Relaxed structures: MoW2Se3Te3

In MoW2Se3Te3, every W atom was replaced by Ti, Zr, Nb or Hf. Each began in the structure of MoW2Se3Te3, and the atoms and the lattice relaxed within its symmetry.

MoTi2Se3Te3 (P3m1), unstable to distortion according to a learned potential, relaxed in rev-vdW-DF2 (VASP):
{"group": "P3m1", "cell": {"a": 3.555, "c": 19.429}, "sites": [["Mo", "1a", 0, 0, 0.3433], ["Se", "1b", "1/3", "2/3", 0.7516], ["Se", "1c", "2/3", "1/3", 0.5934], ["Se", "1c", "2/3", "1/3", 0.9018], ["Te", "1b", "1/3", "2/3", 0.0736], ["Te", "1b", "1/3", "2/3", 0.4374], ["Te", "1c", "2/3", "1/3", 0.2491], ["Ti", "1a", 0, 0, 0.6726], ["Ti", "1a", 0, 0, 0.9772]]}

MoZr2Se3Te3 (P3m1), unstable to distortion according to a learned potential, relaxed in r2SCAN+rVV10 (VASP):
{"group": "P3m1", "cell": {"a": 3.748, "c": 19.517}, "sites": [["Mo", "1a", 0, 0, 0.3393], ["Se", "1b", "1/3", "2/3", 0.7507], ["Se", "1c", "2/3", "1/3", 0.5874], ["Se", "1c", "2/3", "1/3", 0.906], ["Te", "1b", "1/3", "2/3", 0.0835], ["Te", "1b", "1/3", "2/3", 0.4277], ["Te", "1c", "2/3", "1/3", 0.251], ["Zr", "1a", 0, 0, 0.6694], ["Zr", "1a", 0, 0, 0.9851]]}

MoZr2Se3Te3 (P3m1), unstable to distortion according to a learned potential, relaxed in rev-vdW-DF2 (VASP):
{"group": "P3m1", "cell": {"a": 3.711, "c": 19.345}, "sites": [["Mo", "1a", 0, 0, 0.3398], ["Se", "1b", "1/3", "2/3", 0.7524], ["Se", "1c", "2/3", "1/3", 0.5842], ["Se", "1c", "2/3", "1/3", 0.9035], ["Te", "1b", "1/3", "2/3", 0.0864], ["Te", "1b", "1/3", "2/3", 0.4306], ["Te", "1c", "2/3", "1/3", 0.2492], ["Zr", "1a", 0, 0, 0.6687], ["Zr", "1a", 0, 0, 0.9852]]}

MoNb2Se3Te3 (P3m1), unstable to distortion according to a learned potential, relaxed in rev-vdW-DF2 (VASP):
{"group": "P3m1", "cell": {"a": 3.514, "c": 19.937}, "sites": [["Mo", "1a", 0, 0, 0.3426], ["Nb", "1a", 0, 0, 0.6724], ["Nb", "1a", 0, 0, 0.9799], ["Se", "1b", "1/3", "2/3", 0.7553], ["Se", "1c", "2/3", "1/3", 0.5893], ["Se", "1c", "2/3", "1/3", 0.8984], ["Te", "1b", "1/3", "2/3", 0.077], ["Te", "1b", "1/3", "2/3", 0.4353], ["Te", "1c", "2/3", "1/3", 0.2497]]}

MoHf2Se3Te3 (P3m1), unstable to distortion according to a learned potential, relaxed in r2SCAN+rVV10 (VASP):
{"group": "P3m1", "cell": {"a": 3.725, "c": 19.606}, "sites": [["Hf", "1a", 0, 0, 0.6702], ["Hf", "1a", 0, 0, 0.9847], ["Mo", "1a", 0, 0, 0.339], ["Se", "1b", "1/3", "2/3", 0.75], ["Se", "1c", "2/3", "1/3", 0.5899], ["Se", "1c", "2/3", "1/3", 0.907], ["Te", "1b", "1/3", "2/3", 0.081], ["Te", "1b", "1/3", "2/3", 0.4275], ["Te", "1c", "2/3", "1/3", 0.2506]]}

MoHf2Se3Te3 (P3m1), unstable to distortion according to a learned potential, relaxed in rev-vdW-DF2 (VASP):
{"group": "P3m1", "cell": {"a": 3.695, "c": 19.451}, "sites": [["Hf", "1a", 0, 0, 0.6695], ["Hf", "1a", 0, 0, 0.9848], ["Mo", "1a", 0, 0, 0.3395], ["Se", "1b", "1/3", "2/3", 0.7516], ["Se", "1c", "2/3", "1/3", 0.5867], ["Se", "1c", "2/3", "1/3", 0.9047], ["Te", "1b", "1/3", "2/3", 0.084], ["Te", "1b", "1/3", "2/3", 0.4301], ["Te", "1c", "2/3", "1/3", 0.249]]}

MoHf2Se3Te3 (P3m1), held on the lattice of MoW2Se3Te3, relaxed in r2SCAN+rVV10 (VASP):
{"group": "P3m1", "cell": {"a": 3.426, "c": 20.634}, "sites": [["Hf", "1a", 0, 0, 0.6724], ["Hf", "1a", 0, 0, 0.9788], ["Mo", "1a", 0, 0, 0.3425], ["Se", "1b", "1/3", "2/3", 0.7545], ["Se", "1c", "2/3", "1/3", 0.5903], ["Se", "1c", "2/3", "1/3", 0.8986], ["Te", "1b", "1/3", "2/3", 0.0781], ["Te", "1b", "1/3", "2/3", 0.4332], ["Te", "1c", "2/3", "1/3", 0.2516]]}

MoHf2Se3Te3 (P3m1), held on the lattice of MoW2Se3Te3, relaxed in rev-vdW-DF2 (VASP):
{"group": "P3m1", "cell": {"a": 3.407, "c": 20.592}, "sites": [["Hf", "1a", 0, 0, 0.672], ["Hf", "1a", 0, 0, 0.9785], ["Mo", "1a", 0, 0, 0.3431], ["Se", "1b", "1/3", "2/3", 0.7563], ["Se", "1c", "2/3", "1/3", 0.5879], ["Se", "1c", "2/3", "1/3", 0.8962], ["Te", "1b", "1/3", "2/3", 0.0801], ["Te", "1b", "1/3", "2/3", 0.4351], ["Te", "1c", "2/3", "1/3", 0.2508]]}
